Relaxed structures: Nb2Pt

Biaxial strain was applied to Nb2Pt in the (001) plane. Positive strain is tensile. The atoms and the rest of the lattice relaxed, so that the only stress is the imposed one.

Nb2Pt (I4/mcm), relaxed in MS-PBEl (VASP):
{"group": "I4/mcm", "cell": {"a": 6.376, "c": 5.165}, "sites": [["Nb", "8h", 0.1536, 0.3464, 0.5], ["Pt", "4a", 0, 0, 0.25]]}

Nb2Pt (I4/mcm), relaxed in HISS+SOC (our DFT code):
{"group": "I4/mcm", "cell": {"a": 6.354, "c": 5.174}, "sites": [["Nb", "8h", 0.1545, 0.3455, 0.5], ["Pt", "4a", 0, 0, 0.25]]}

Nb2Pt (I4/mcm), -1.6% biaxial strain in the (001) plane, relaxed in r2SCAN (our DFT code):
{"group": "I4/mcm", "cell": {"a": 6.289, "c": 5.258}, "sites": [["Nb", "8h", 0.1518, 0.3482, 0], ["Pt", "4a", 0, 0, 0.25]]}

Nb2Pt (I4/mcm), -1.6% biaxial strain in the (001) plane, relaxed in PBEsol (our DFT code):
{"group": "I4/mcm", "cell": {"a": 6.247, "c": 5.217}, "sites": [["Nb", "8h", 0.1514, 0.3486, 0], ["Pt", "4a", 0, 0, 0.25]]}

Nb2Pt (I4/mcm), -1.6% biaxial strain in the (001) plane, relaxed in MS-PBEl (VASP):
{"group": "I4/mcm", "cell": {"a": 6.274, "c": 5.214}, "sites": [["Nb", "8h", 0.1528, 0.3472, 0], ["Pt", "4a", 0, 0, 0.25]]}

Nb2Pt (I4/mcm), -1.6% biaxial strain in the (001) plane, relaxed in r2SCAN+SOC (our DFT code):
{"group": "I4/mcm", "cell": {"a": 6.288, "c": 5.252}, "sites": [["Nb", "8h", 0.1522, 0.3478, 0], ["Pt", "4a", 0, 0, 0.25]]}

Nb2Pt (I4/mcm), -1.6% biaxial strain in the (001) plane, relaxed in HSE06 (our DFT code):
{"group": "I4/mcm", "cell": {"a": 6.264, "c": 5.233}, "sites": [["Nb", "8h", 0.1528, 0.3472, 0], ["Pt", "4a", 0, 0, 0.25]]}

Nb2Pt (I4/mcm), -1.6% biaxial strain in the (001) plane, relaxed in HISS+SOC (our DFT code):
{"group": "I4/mcm", "cell": {"a": 6.252, "c": 5.222}, "sites": [["Nb", "8h", 0.1538, 0.3462, 0], ["Pt", "4a", 0, 0, 0.25]]}

Nb2Pt (I4/mcm), -0.8% biaxial strain in the (001) plane, relaxed in r2SCAN (our DFT code):
{"group": "I4/mcm", "cell": {"a": 6.34, "c": 5.231}, "sites": [["Nb", "8h", 0.1523, 0.3477, 0], ["Pt", "4a", 0, 0, 0.25]]}

Nb2Pt (I4/mcm), -0.8% biaxial strain in the (001) plane, relaxed in PBEsol (our DFT code):
{"group": "I4/mcm", "cell": {"a": 6.298, "c": 5.189}, "sites": [["Nb", "8h", 0.1519, 0.3481, 0], ["Pt", "4a", 0, 0, 0.25]]}

Nb2Pt (I4/mcm), -0.8% biaxial strain in the (001) plane, relaxed in MS-PBEl (VASP):
{"group": "I4/mcm", "cell": {"a": 6.325, "c": 5.189}, "sites": [["Nb", "8h", 0.1532, 0.3468, 0], ["Pt", "4a", 0, 0, 0.25]]}

Nb2Pt (I4/mcm), -0.8% biaxial strain in the (001) plane, relaxed in r2SCAN+SOC (our DFT code):
{"group": "I4/mcm", "cell": {"a": 6.339, "c": 5.224}, "sites": [["Nb", "8h", 0.1527, 0.3473, 0], ["Pt", "4a", 0, 0, 0.25]]}

Nb2Pt (I4/mcm), -0.8% biaxial strain in the (001) plane, relaxed in HSE06 (our DFT code):
{"group": "I4/mcm", "cell": {"a": 6.315, "c": 5.207}, "sites": [["Nb", "8h", 0.1532, 0.3468, 0], ["Pt", "4a", 0, 0, 0.25]]}

Nb2Pt (I4/mcm), -0.8% biaxial strain in the (001) plane, relaxed in HISS+SOC (our DFT code):
{"group": "I4/mcm", "cell": {"a": 6.303, "c": 5.197}, "sites": [["Nb", "8h", 0.1542, 0.3458, 0], ["Pt", "4a", 0, 0, 0.25]]}

Nb2Pt (I4/mcm), +0.8% biaxial strain in the (001) plane, relaxed in r2SCAN (our DFT code):
{"group": "I4/mcm", "cell": {"a": 6.442, "c": 5.181}, "sites": [["Nb", "8h", 0.1532, 0.3468, 0.5], ["Pt", "4a", 0, 0, 0.25]]}

Nb2Pt (I4/mcm), +0.8% biaxial strain in the (001) plane, relaxed in PBEsol (our DFT code):
{"group": "I4/mcm", "cell": {"a": 6.4, "c": 5.14}, "sites": [["Nb", "8h", 0.1529, 0.3471, 0.5], ["Pt", "4a", 0, 0, 0.25]]}

Nb2Pt (I4/mcm), +0.8% biaxial strain in the (001) plane, relaxed in MS-PBEl (VASP):
{"group": "I4/mcm", "cell": {"a": 6.427, "c": 5.142}, "sites": [["Nb", "8h", 0.1541, 0.3459, 0.5], ["Pt", "4a", 0, 0, 0.25]]}

Nb2Pt (I4/mcm), +0.8% biaxial strain in the (001) plane, relaxed in r2SCAN+SOC (our DFT code):
{"group": "I4/mcm", "cell": {"a": 6.442, "c": 5.175}, "sites": [["Nb", "8h", 0.1536, 0.3464, 0.5], ["Pt", "4a", 0, 0, 0.25]]}

Nb2Pt (I4/mcm), +0.8% biaxial strain in the (001) plane, relaxed in HSE06 (our DFT code):
{"group": "I4/mcm", "cell": {"a": 6.417, "c": 5.16}, "sites": [["Nb", "8h", 0.154, 0.346, 0.5], ["Pt", "4a", 0, 0, 0.25]]}

Nb2Pt (I4/mcm), +0.8% biaxial strain in the (001) plane, relaxed in HISS+SOC (our DFT code):
{"group": "I4/mcm", "cell": {"a": 6.404, "c": 5.153}, "sites": [["Nb", "8h", 0.1548, 0.3452, 0.5], ["Pt", "4a", 0, 0, 0.25]]}

Nb2Pt (I4/mcm), +1.6% biaxial strain in the (001) plane, relaxed in r2SCAN (our DFT code):
{"group": "I4/mcm", "cell": {"a": 6.493, "c": 5.158}, "sites": [["Nb", "8h", 0.1537, 0.3463, 0.5], ["Pt", "4a", 0, 0, 0.25]]}

Nb2Pt (I4/mcm), +1.6% biaxial strain in the (001) plane, relaxed in PBEsol (our DFT code):
{"group": "I4/mcm", "cell": {"a": 6.45, "c": 5.118}, "sites": [["Nb", "8h", 0.1534, 0.3466, 0.5], ["Pt", "4a", 0, 0, 0.25]]}

Nb2Pt (I4/mcm), +1.6% biaxial strain in the (001) plane, relaxed in MS-PBEl (VASP):
{"group": "I4/mcm", "cell": {"a": 6.478, "c": 5.121}, "sites": [["Nb", "8h", 0.1545, 0.3455, 0.5], ["Pt", "4a", 0, 0, 0.25]]}

Nb2Pt (I4/mcm), +1.6% biaxial strain in the (001) plane, relaxed in r2SCAN+SOC (our DFT code):
{"group": "I4/mcm", "cell": {"a": 6.493, "c": 5.153}, "sites": [["Nb", "8h", 0.154, 0.346, 0.5], ["Pt", "4a", 0, 0, 0.25]]}

Nb2Pt (I4/mcm), +1.6% biaxial strain in the (001) plane, relaxed in HSE06 (our DFT code):
{"group": "I4/mcm", "cell": {"a": 6.468, "c": 5.138}, "sites": [["Nb", "8h", 0.1544, 0.3456, 0.5], ["Pt", "4a", 0, 0, 0.25]]}

Nb2Pt (I4/mcm), +1.6% biaxial strain in the (001) plane, relaxed in HISS+SOC (our DFT code):
{"group": "I4/mcm", "cell": {"a": 6.455, "c": 5.132}, "sites": [["Nb", "8h", 0.1552, 0.3448, 0.5], ["Pt", "4a", 0, 0, 0.25]]}

Nb2Pt (I4/mcm), +1.6% biaxial strain in the (001) plane, other dimensions held, relaxed in r2SCAN (our DFT code):
{"group": "I4/mcm", "cell": {"a": 6.493, "c": 5.205}, "sites": [["Nb", "8h", 0.1536, 0.3464, 0.5], ["Pt", "4a", 0, 0, 0.25]]}

Nb2Pt (I4/mcm), +1.6% biaxial strain in the (001) plane, other dimensions held, relaxed in PBEsol (our DFT code):
{"group": "I4/mcm", "cell": {"a": 6.45, "c": 5.164}, "sites": [["Nb", "8h", 0.1534, 0.3466, 0.5], ["Pt", "4a", 0, 0, 0.25]]}

Nb2Pt (I4/mcm), +1.6% biaxial strain in the (001) plane, other dimensions held, relaxed in MS-PBEl (VASP):
{"group": "I4/mcm", "cell": {"a": 6.478, "c": 5.165}, "sites": [["Nb", "8h", 0.1545, 0.3455, 0.5], ["Pt", "4a", 0, 0, 0.25]]}

Nb2Pt (I4/mcm), +1.6% biaxial strain in the (001) plane, other dimensions held, relaxed in r2SCAN+SOC (our DFT code):
{"group": "I4/mcm", "cell": {"a": 6.493, "c": 5.199}, "sites": [["Nb", "8h", 0.154, 0.346, 0.5], ["Pt", "4a", 0, 0, 0.25]]}

Nb2Pt (I4/mcm), +1.6% biaxial strain in the (001) plane, other dimensions held, relaxed in HSE06 (our DFT code):
{"group": "I4/mcm", "cell": {"a": 6.468, "c": 5.183}, "sites": [["Nb", "8h", 0.1543, 0.3457, 0.5], ["Pt", "4a", 0, 0, 0.25]]}

Nb2Pt (I4/mcm), +1.6% biaxial strain in the (001) plane, other dimensions held, relaxed in HISS+SOC (our DFT code):
{"group": "I4/mcm", "cell": {"a": 6.455, "c": 5.174}, "sites": [["Nb", "8h", 0.1552, 0.3448, 0.5], ["Pt", "4a", 0, 0, 0.25]]}
